Crystal record: BaBeSnO4 (Cm)

BaBeSnO4 was modelled from BaBeSiO4 (Cm) by replacing Si by Sn.

Method
Our DFT code relaxed the cell in r2SCAN, with our DFT code's soft PAW datasets, plane waves to 500 eV, Gaussian smearing of 0.02 eV. That geometry also served for the hybrid HSE06 (our DFT code). A copy was also relaxed with PBEsol (our DFT code).

Computing times, on virtual CPUs of a shared Intel Xeon server
Method | k-points | One run
r2SCAN (our DFT code) | 6×6×6 | 2.6 min on 1 CPU
PBEsol (our DFT code) | 6×6×6 | 1.7 min on 1 CPU
r2SCAN+D3(BJ)-ATM (our DFT code) | 6×6×6 | 64 s on 1 CPU
MGGAC (VASP) | 6×6×6 | not given
HSE06 (our DFT code) | 3×3×3 | 56 s on 1 CPU
CAM-B3LYP (our DFT code) | 3×3×3 | 72 s on 1 CPU
HSE06+BSE (VASP) | 6×6×6 | not given
One run is the wall time to compute the 7-atom cell from scratch, at fixed geometry with those k-points, plus any analysis of its bands, orbitals and charges, which differs between methods. The time of a method with +BSE in its name includes its semilocal bands and screening, but not the run whose gap it borrows.

A machine-learned potential finds that this structure, once disturbed, distorts and gains at least 8 meV per atom.

Structure
The crystal is monoclinic (Cm). Its primitive cell in fractional coordinates:
a, b, c = 5.387, 5.387, 5.263 Å; α, β, γ = 119.09°, 119.09°, 62.76°
Be 0.733 0.733 0.2366
O 0.7057 0.7057 0.9029
O 0.5339 0.5339 0.1667
O 0.6092 0.0743 0.4415
O 0.0743 0.6092 0.4415
Sn 0.4897 0.4897 0.4879
Ba 0.0111 0.0111 0.9967

Stability
At 0 K, r2SCAN finds it unstable, with imaginary vibration at the zone centre (down to 56i cm⁻¹).

Properties
Property | r2SCAN | HSE06 | PBEsol
Band gap (eV) | 3.32 | 4.43 | 2.71
Formation energy (eV/atom) | −2.424 | n/a | −2.277
Volume per atom (Å³) | 15.95 | n/a | 15.73
Harmonic-mean electron mass (m_e) | 0.468 | n/a | 0.454
Harmonic-mean hole mass (m_e) | 2.74 | n/a | 2.66
Long-wavelength refractive index | 1.80 | n/a | 1.88

In r2SCAN the gap is indirect; the valence edge is mainly O p. CAM-B3LYP typically makes a semiconductor's gap 2.5 eV too wide. The hybrid CAM-B3LYP in our DFT code disagrees on the band gap, giving 7.54 eV. Excitons were added by the Bethe-Salpeter equation (HSE06+BSE, in VASP), on PBEsol bands moved rigidly to the gap of HSE06. In tests, such excitons' binding energies lay up to 35% above those of published calculations. The ions are held still. In a polar crystal their screening weakens the real binding, at times severalfold if it is well under 1 eV. The equation's k-mesh and limited bands can put its refractive index 5% off, or 10% near the absorption edge. HSE06's gap is often 1 to 3 eV too narrow in a wide-gap crystal, and about 1 eV in a thin film, which puts the excitons too low by as much, and an index up to 15% too high. In HSE06+BSE, the lowest direct exciton's binding energy is 0.66 eV and the mean refractive index at 589 nm is 1.94. The binding energy counts from the smallest direct gap, and that exciton is dark or weak.